Relaxed structures: AgInGa5

Biaxial strain was applied to AgInGa5 in the (110) plane. Positive strain is tensile. Indices refer to the conventional cell of the ordered crystal (P4/mmm). The atoms and the rest of the lattice relaxed, so that the only stress is the imposed one.

AgInGa5 (P4/mmm), relaxed in PBEsol:
{"group": "P4/mmm", "cell": {"a": 4.048, "c": 8.355}, "sites": [["Ag", "1a", 0, 0, 0], ["Ga", "1c", 0.5, 0.5, 0], ["Ga", "4i", 0, 0.5, 0.2438], ["In", "1d", 0.5, 0.5, 0.5]]}

AgInGa5 (P4/mmm), relaxed in r2SCAN+SOC:
{"group": "P4/mmm", "cell": {"a": 4.082, "c": 8.298}, "sites": [["Ag", "1a", 0, 0, 0], ["Ga", "1c", 0.5, 0.5, 0], ["Ga", "4i", 0, 0.5, 0.2447], ["In", "1d", 0.5, 0.5, 0.5]]}

AgInGa5 (P4/mmm), relaxed in HSE06:
{"group": "P4/mmm", "cell": {"a": 4.024, "c": 8.805}, "sites": [["Ag", "1a", 0, 0, 0], ["Ga", "1c", 0.5, 0.5, 0], ["Ga", "4i", 0, 0.5, 0.2442], ["In", "1d", 0.5, 0.5, 0.5]]}

AgInGa5 (P4/mmm), relaxed in HSEsol+SOC:
{"group": "P4/mmm", "cell": {"a": 3.965, "c": 8.669}, "sites": [["Ag", "1a", 0, 0, 0], ["Ga", "1c", 0.5, 0.5, 0], ["Ga", "4i", 0, 0.5, 0.2449], ["In", "1d", 0.5, 0.5, 0.5]]}

AgInGa5 (P4/mmm), -2.4% biaxial strain in the (110) plane, relaxed in r2SCAN:
{"group": "Cmmm", "cell": {"a": 5.635, "b": 6.017, "c": 8.108}, "sites": [["Ag", "2a", 0, 0, 0], ["Ga", "2b", 0, 0.5, 0], ["Ga", "8m", 0.25, 0.25, 0.2455], ["In", "2c", 0, 0.5, 0.5]]}

AgInGa5 (P4/mmm), -2.4% biaxial strain in the (110) plane, relaxed in PBEsol:
{"group": "Cmmm", "cell": {"a": 5.587, "b": 5.963, "c": 8.155}, "sites": [["Ag", "2a", 0, 0, 0], ["Ga", "2b", 0, 0.5, 0], ["Ga", "8m", 0.25, 0.25, 0.2449], ["In", "2c", 0, 0.5, 0.5]]}

AgInGa5 (P4/mmm), -2.4% biaxial strain in the (110) plane, relaxed in r2SCAN+SOC:
{"group": "Cmmm", "cell": {"a": 5.634, "b": 6.012, "c": 8.099}, "sites": [["Ag", "2a", 0, 0, 0], ["Ga", "2b", 0, 0.5, 0], ["Ga", "8m", 0.25, 0.25, 0.2456], ["In", "2c", 0, 0.5, 0.5]]}

AgInGa5 (P4/mmm), -2.4% biaxial strain in the (110) plane, relaxed in HSE06:
{"group": "Cmmm", "cell": {"a": 5.553, "b": 5.929, "c": 8.596}, "sites": [["Ag", "2a", 0, 0, 0], ["Ga", "2b", 0, 0.5, 0], ["Ga", "8m", 0.25, 0.25, 0.2439], ["In", "2c", 0, 0.5, 0.5]]}

AgInGa5 (P4/mmm), -2.4% biaxial strain in the (110) plane, relaxed in HSEsol+SOC:
{"group": "Cmmm", "cell": {"a": 5.473, "b": 5.847, "c": 8.459}, "sites": [["Ag", "2a", 0, 0, 0], ["Ga", "2b", 0, 0.5, 0], ["Ga", "8m", 0.25, 0.25, 0.2449], ["In", "2c", 0, 0.5, 0.5]]}

AgInGa5 (P4/mmm), -1.2% biaxial strain in the (110) plane, relaxed in r2SCAN:
{"group": "Cmmm", "cell": {"a": 5.704, "b": 5.888, "c": 8.208}, "sites": [["Ag", "2a", 0, 0, 0], ["Ga", "2b", 0, 0.5, 0], ["Ga", "8m", 0.25, 0.25, 0.2453], ["In", "2c", 0, 0.5, 0.5]]}

AgInGa5 (P4/mmm), -1.2% biaxial strain in the (110) plane, relaxed in PBEsol:
{"group": "Cmmm", "cell": {"a": 5.656, "b": 5.857, "c": 8.255}, "sites": [["Ag", "2a", 0, 0, 0], ["Ga", "2b", 0, 0.5, 0], ["Ga", "8m", 0.25, 0.25, 0.2442], ["In", "2c", 0, 0.5, 0.5]]}

AgInGa5 (P4/mmm), -1.2% biaxial strain in the (110) plane, relaxed in r2SCAN+SOC:
{"group": "Cmmm", "cell": {"a": 5.704, "b": 5.89, "c": 8.199}, "sites": [["Ag", "2a", 0, 0, 0], ["Ga", "2b", 0, 0.5, 0], ["Ga", "8m", 0.25, 0.25, 0.2454], ["In", "2c", 0, 0.5, 0.5]]}

AgInGa5 (P4/mmm), -1.2% biaxial strain in the (110) plane, relaxed in HSE06:
{"group": "Cmmm", "cell": {"a": 5.621, "b": 5.834, "c": 8.701}, "sites": [["Ag", "2a", 0, 0, 0], ["Ga", "2b", 0, 0.5, 0], ["Ga", "8m", 0.25, 0.25, 0.2433], ["In", "2c", 0, 0.5, 0.5]]}

AgInGa5 (P4/mmm), -1.2% biaxial strain in the (110) plane, relaxed in HSEsol+SOC:
{"group": "Cmmm", "cell": {"a": 5.54, "b": 5.731, "c": 8.563}, "sites": [["Ag", "2a", 0, 0, 0], ["Ga", "2b", 0, 0.5, 0], ["Ga", "8m", 0.25, 0.25, 0.2444], ["In", "2c", 0, 0.5, 0.5]]}

AgInGa5 (P4/mmm), +1.2% biaxial strain in the (110) plane, relaxed in r2SCAN:
{"group": "Cmmm", "cell": {"a": 5.631, "b": 5.843, "c": 8.407}, "sites": [["Ag", "2a", 0, 0, 0], ["Ga", "2b", 0, 0.5, 0], ["Ga", "8m", 0.25, 0.25, 0.2442], ["In", "2c", 0, 0.5, 0.5]]}

AgInGa5 (P4/mmm), +1.2% biaxial strain in the (110) plane, relaxed in PBEsol:
{"group": "Cmmm", "cell": {"a": 5.589, "b": 5.793, "c": 8.456}, "sites": [["Ag", "2a", 0, 0, 0], ["Ga", "2b", 0, 0.5, 0], ["Ga", "8m", 0.25, 0.25, 0.2436], ["In", "2c", 0, 0.5, 0.5]]}

AgInGa5 (P4/mmm), +1.2% biaxial strain in the (110) plane, relaxed in r2SCAN+SOC:
{"group": "Cmmm", "cell": {"a": 5.629, "b": 5.842, "c": 8.398}, "sites": [["Ag", "2a", 0, 0, 0], ["Ga", "2b", 0, 0.5, 0], ["Ga", "8m", 0.25, 0.25, 0.2444], ["In", "2c", 0, 0.5, 0.5]]}

AgInGa5 (P4/mmm), +1.2% biaxial strain in the (110) plane, relaxed in HSE06:
{"group": "Cmmm", "cell": {"a": 5.594, "b": 5.758, "c": 8.913}, "sites": [["Ag", "2a", 0, 0, 0], ["Ga", "2b", 0, 0.5, 0], ["Ga", "8m", 0.25, 0.25, 0.2426], ["In", "2c", 0, 0.5, 0.5]]}

AgInGa5 (P4/mmm), +1.2% biaxial strain in the (110) plane, relaxed in HSEsol+SOC:
{"group": "Cmmm", "cell": {"a": 5.515, "b": 5.675, "c": 8.771}, "sites": [["Ag", "2a", 0, 0, 0], ["Ga", "2b", 0, 0.5, 0], ["Ga", "8m", 0.25, 0.25, 0.2433], ["In", "2c", 0, 0.5, 0.5]]}

AgInGa5 (P4/mmm), +2.4% biaxial strain in the (110) plane, relaxed in r2SCAN:
{"group": "Cmmm", "cell": {"a": 5.556, "b": 5.912, "c": 8.507}, "sites": [["Ag", "2a", 0, 0, 0], ["Ga", "2b", 0, 0.5, 0], ["Ga", "8m", 0.25, 0.25, 0.2437], ["In", "2c", 0, 0.5, 0.5]]}

AgInGa5 (P4/mmm), +2.4% biaxial strain in the (110) plane, relaxed in PBEsol:
{"group": "Cmmm", "cell": {"a": 5.528, "b": 5.862, "c": 8.556}, "sites": [["Ag", "2a", 0, 0, 0], ["Ga", "2b", 0, 0.5, 0], ["Ga", "8m", 0.25, 0.25, 0.2429], ["In", "2c", 0, 0.5, 0.5]]}

AgInGa5 (P4/mmm), +2.4% biaxial strain in the (110) plane, relaxed in r2SCAN+SOC:
{"group": "Cmmm", "cell": {"a": 5.557, "b": 5.911, "c": 8.498}, "sites": [["Ag", "2a", 0, 0, 0], ["Ga", "2b", 0, 0.5, 0], ["Ga", "8m", 0.25, 0.25, 0.244], ["In", "2c", 0, 0.5, 0.5]]}

AgInGa5 (P4/mmm), +2.4% biaxial strain in the (110) plane, relaxed in HSE06:
{"group": "Cmmm", "cell": {"a": 5.552, "b": 5.826, "c": 9.018}, "sites": [["Ag", "2a", 0, 0, 0], ["Ga", "2b", 0, 0.5, 0], ["Ga", "8m", 0.25, 0.25, 0.241], ["In", "2c", 0, 0.5, 0.5]]}

AgInGa5 (P4/mmm), +2.4% biaxial strain in the (110) plane, relaxed in HSEsol+SOC:
{"group": "Cmmm", "cell": {"a": 5.475, "b": 5.742, "c": 8.875}, "sites": [["Ag", "2a", 0, 0, 0], ["Ga", "2b", 0, 0.5, 0], ["Ga", "8m", 0.25, 0.25, 0.2417], ["In", "2c", 0, 0.5, 0.5]]}

AgInGa5 (P4/mmm), +2.4% biaxial strain in the (110) plane, other dimensions held, relaxed in r2SCAN:
{"group": "Cmmm", "cell": {"a": 5.773, "b": 5.912, "c": 8.507}, "sites": [["Ag", "2a", 0, 0, 0], ["Ga", "2b", 0, 0.5, 0], ["Ga", "8m", 0.25, 0.25, 0.2413], ["In", "2c", 0, 0.5, 0.5]]}

AgInGa5 (P4/mmm), +2.4% biaxial strain in the (110) plane, other dimensions held, relaxed in PBEsol:
{"group": "Cmmm", "cell": {"a": 5.725, "b": 5.862, "c": 8.556}, "sites": [["Ag", "2a", 0, 0, 0], ["Ga", "2b", 0, 0.5, 0], ["Ga", "8m", 0.25, 0.25, 0.2406], ["In", "2c", 0, 0.5, 0.5]]}

AgInGa5 (P4/mmm), +2.4% biaxial strain in the (110) plane, other dimensions held, relaxed in r2SCAN+SOC:
{"group": "Cmmm", "cell": {"a": 5.773, "b": 5.911, "c": 8.498}, "sites": [["Ag", "2a", 0, 0, 0], ["Ga", "2b", 0, 0.5, 0], ["Ga", "8m", 0.25, 0.25, 0.2414], ["In", "2c", 0, 0.5, 0.5]]}

AgInGa5 (P4/mmm), +2.4% biaxial strain in the (110) plane, other dimensions held, relaxed in HSE06:
{"group": "Cmmm", "cell": {"a": 5.69, "b": 5.826, "c": 9.018}, "sites": [["Ag", "2a", 0, 0, 0], ["Ga", "2b", 0, 0.5, 0], ["Ga", "8m", 0.25, 0.25, 0.2397], ["In", "2c", 0, 0.5, 0.5]]}

AgInGa5 (P4/mmm), +2.4% biaxial strain in the (110) plane, other dimensions held, relaxed in HSEsol+SOC:
{"group": "Cmmm", "cell": {"a": 5.607, "b": 5.742, "c": 8.875}, "sites": [["Ag", "2a", 0, 0, 0], ["Ga", "2b", 0, 0.5, 0], ["Ga", "8m", 0.25, 0.25, 0.2409], ["In", "2c", 0, 0.5, 0.5]]}
